NbGeSiO6 (P2)

This crystal was modelled from TiGeSiO6 (P2; itself made from SiO2 by substitution) by replacing Ti by Zr, then replacing Zr by Nb.

How was it computed?
VASP relaxed the cell in r2SCAN, with PBE PAW potentials (O, Si, Ge_d, Nb_sv), a 520 eV cutoff, Gaussian smearing of 0.1 eV. A copy was also relaxed with the machine-learned potential MACE-MPA-0.

Computing times, on virtual CPUs of a shared AMD EPYC server
Method | k-points | One run
r2SCAN (VASP) | 7×5×6 | not given
r2SCAN (GPAW) | 7×5×6 | 4.2 min on 8 CPUs
r2SCAN+rVV10 (VASP) | 7×5×6 | not given
MACE-MPA-0 | n/a | 1.5 s on 1 CPU
One run is the wall time to compute the 9-atom cell from scratch, at fixed geometry with those k-points, plus any analysis of its bands, orbitals and charges, which differs between methods.

A machine-learned potential finds that this structure, once disturbed, distorts and gains at least 23 meV per atom. The density of states is a broadened average over interpolated bands, and can be 20% or more from the value at the Fermi level itself.

Where are the atoms?
The crystal is monoclinic (P2). Its primitive cell in POSCAR format:
NbGeSiO6
1.0
-2.2401 0 -4.261
0 6.3936 0
5.484 0 -0.3233
O Si Nb Ge
6 1 1 1
Direct
0.8025 0.5083 0.6332
0.251 0.1957 0.753
0.4847 0.7962 0.7368
0.1975 0.5083 0.3668
0.749 0.1957 0.247
0.5153 0.7962 0.2632
0.5 0.6531 0.5
0.5 0.9949 0
0 0.3515 0.5

What does the calculation predict?
Property | Method and value
Formation energy (eV/atom) | r2SCAN gives −2.338, MACE-MPA-0 gives −2.315
Volume per atom (Å³) | r2SCAN gives 17.11, MACE-MPA-0 gives 17.80
Density of states at E_F (states/eV per atom) | r2SCAN gives 0.25
Highest phonon at Γ (cm⁻¹) | MACE-MPA-0 gives 933

It has no band gap in r2SCAN, and the states at the Fermi level are mainly Nb d.

What is known of its stability?
At 0 K, local-orbital PBEsol in the program CP2K finds it unstable, with imaginary vibration at the zone centre (down to 64i cm⁻¹).